Relaxed structures: NaVPO5

In NaVPO5, the spins of the V atoms were started parallel, alternating in sign from one plane of V to the next, or absent. The atoms, the lattice and the sizes of the moments relaxed in each state.

NaVPO5 (C2/c), spins ferromagnetic, relaxed in PBEsol (VASP):
{"group": "C2/c", "cell": {"a": 6.539, "b": 8.474, "c": 6.914, "beta": 114.74}, "sites": [["Na", "4e", 0, 0.3273, 0.75], ["O", "4e", 0, 0.0586, 0.75], ["O", "8f", 0.0951, 0.216, 0.1207], ["O", "8f", 0.1847, 0.4298, 0.4037], ["P", "4e", 0, 0.3192, 0.25], ["V", "4a", 0, 0, 0]]}

NaVPO5 (C2/c), spins ferromagnetic, relaxed in AM05 (SIESTA):
{"group": "C2/c", "cell": {"a": 6.524, "b": 8.502, "c": 6.906, "beta": 114.54}, "sites": [["Na", "4e", 0, 0.3285, 0.75], ["O", "4e", 0, 0.0584, 0.75], ["O", "8f", 0.098, 0.2151, 0.1206], ["O", "8f", 0.1849, 0.4287, 0.4068], ["P", "4e", 0, 0.318, 0.25], ["V", "4a", 0, 0, 0]]}

NaVPO5 (started in C2/c), spins alternating (001) planes, relaxed in r2SCAN (VASP):
{"group": "P-1", "cell": {"a": 5.344, "b": 5.345, "c": 6.887, "alpha": 104.56, "beta": 104.54, "gamma": 104.79}, "sites": [["Na", "2i", 0.33, 0.17, 0.7497], ["O", "2i", 0.0625, 0.4375, 0.75], ["O", "2i", 0.1172, 0.1857, 0.3751], ["O", "2i", 0.2468, 0.8888, 0.096], ["O", "2i", 0.3142, 0.3827, 0.1248], ["O", "2i", 0.3889, 0.7467, 0.596], ["P", "2i", 0.3196, 0.1803, 0.2499], ["V", "1c", 0, 0.5, 0], ["V", "1g", 0, 0.5, 0.5]]}

NaVPO5 (started in C2/c), spins alternating (001) planes, relaxed in PBEsol (VASP):
{"group": "P-1", "cell": {"a": 5.353, "b": 5.353, "c": 6.906, "alpha": 104.76, "beta": 104.74, "gamma": 104.72}, "sites": [["Na", "2i", 0.1717, 0.3283, 0.75], ["O", "2i", 0.1137, 0.7549, 0.9038], ["O", "2i", 0.1884, 0.119, 0.3783], ["O", "2i", 0.2549, 0.6137, 0.4039], ["O", "2i", 0.381, 0.3116, 0.1218], ["O", "2i", 0.4409, 0.0593, 0.7501], ["P", "2i", 0.1811, 0.3189, 0.2501], ["V", "1d", 0.5, 0, 0], ["V", "1f", 0.5, 0, 0.5]]}

NaVPO5 (started in C2/c), spins alternating (001) planes, relaxed in AM05 (SIESTA):
{"group": "P-1", "cell": {"a": 5.358, "b": 5.359, "c": 6.898, "alpha": 104.62, "beta": 104.61, "gamma": 105.01}, "sites": [["Na", "2i", 0.3293, 0.1708, 0.7497], ["O", "2i", 0.0589, 0.4411, 0.75], ["O", "2i", 0.1157, 0.1867, 0.3787], ["O", "2i", 0.2439, 0.8869, 0.093], ["O", "2i", 0.3131, 0.3842, 0.1212], ["O", "2i", 0.387, 0.7437, 0.593], ["P", "2i", 0.3177, 0.1822, 0.25], ["V", "1c", 0, 0.5, 0], ["V", "1g", 0, 0.5, 0.5]]}

NaVPO5 (C2/c), no spin, relaxed in r2SCAN (VASP):
{"group": "C2/c", "cell": {"a": 6.523, "b": 8.446, "c": 6.891, "beta": 114.67}, "sites": [["Na", "4e", 0, 0.3278, 0.75], ["O", "4e", 0, 0.0604, 0.75], ["O", "8f", 0.0952, 0.2166, 0.1221], ["O", "8f", 0.1831, 0.43, 0.4044], ["P", "4e", 0, 0.3201, 0.25], ["V", "4a", 0, 0, 0]]}

NaVPO5 (C2/c), no spin, relaxed in PBEsol (VASP):
{"group": "C2/c", "cell": {"a": 6.536, "b": 8.465, "c": 6.909, "beta": 114.82}, "sites": [["Na", "4e", 0, 0.3265, 0.75], ["O", "4e", 0, 0.0579, 0.75], ["O", "8f", 0.0943, 0.216, 0.12], ["O", "8f", 0.1849, 0.4301, 0.4041], ["P", "4e", 0, 0.3193, 0.25], ["V", "4a", 0, 0, 0]]}

NaVPO5 (C2/c), no spin, relaxed in AM05 (SIESTA):
{"group": "C2/c", "cell": {"a": 6.521, "b": 8.494, "c": 6.902, "beta": 114.61}, "sites": [["Na", "4e", 0, 0.3277, 0.75], ["O", "4e", 0, 0.0577, 0.75], ["O", "8f", 0.0973, 0.2151, 0.1199], ["O", "8f", 0.1851, 0.429, 0.4071], ["P", "4e", 0, 0.3181, 0.25], ["V", "4a", 0, 0, 0]]}
